Computed properties of KNa3Cu4S4 (C2/m)

This crystal was derived from KCuS (P63/mmc) by replacing 75% of the K by Na in an ordered pattern.

The geometry is from HSE06 (VASP, 500 eV cutoff) under symmetry constraints. Values from r2SCAN (VASP), the machine-learned potential PET-MAD-S 1.6+D3(BJ) and PBEsol (VASP) follow a separate relaxation.

Computing times, on virtual CPUs of a shared AMD EPYC server
Method | k-points | One run
HSE06 (VASP) | 3×3×3 | 14 min on 16 CPUs
PBEsol (VASP) | 6×6×6 | 2.9 min on 6 CPUs
r2SCAN (VASP) | 6×6×6 | 4.8 min on 16 CPUs
PET-MAD-S 1.6+D3(BJ) | n/a | under 1 s on 1 CPU
One run is the wall time to compute the 12-atom cell from scratch, at fixed geometry with those k-points, plus any analysis of its bands, orbitals and charges, which differs between methods. Semilocal runs correct the energies, forces and stresses of HSE06 (VASP) for a coarse k-mesh, and a single run's time leaves them out.

The formation energy's elemental references include the S8 molecule. The HSE06 k-mesh is coarse, which can put its gap about 0.1 eV off.

Property | HSE06 | r2SCAN | PET-MAD-S 1.6+D3(BJ) | PBEsol
Band gap (eV) | 1.42 | 0.72 | n/a | 0.28
Formation energy (eV/atom) | −0.793 | −0.811 | −0.869 | −0.679
Volume per atom (Å³) | 19.26 | 18.66 | 18.13 | 18.53
Bulk modulus (GPa) | n/a | n/a | 51 | n/a
Harmonic-mean electron mass (m_e) | n/a | 0.174 | n/a | n/a

In HSE06 the gap is direct in this ordered cell; the valence edge is mainly Cu d and S p.

At 0 K, PET-MAD-S 1.6+D3(BJ) finds no imaginary vibration in a supercell of 48 atoms. Its HSE06 energy of mixing from KCuS and NaCuS in the P63/mmc structure is +11 meV/atom.

{"space_group": "C2/m (No. 12)", "abc_angstrom": [18.319, 3.956, 6.869], "angles": [90, 111.81, 90], "sites": [["S", "4i", 0.1336, 0, 0.4673], ["S", "4i", 0.3708, 0, 0.0342], ["Na", "2a", 0, 0, 0], ["K", "2d", 0, 0.5, 0.5], ["Na", "4i", 0.2499, 0, 0.2546], ["Cu", "4i", 0.632, 0, 0.2982], ["Cu", "4i", 0.1333, 0, 0.8037]]}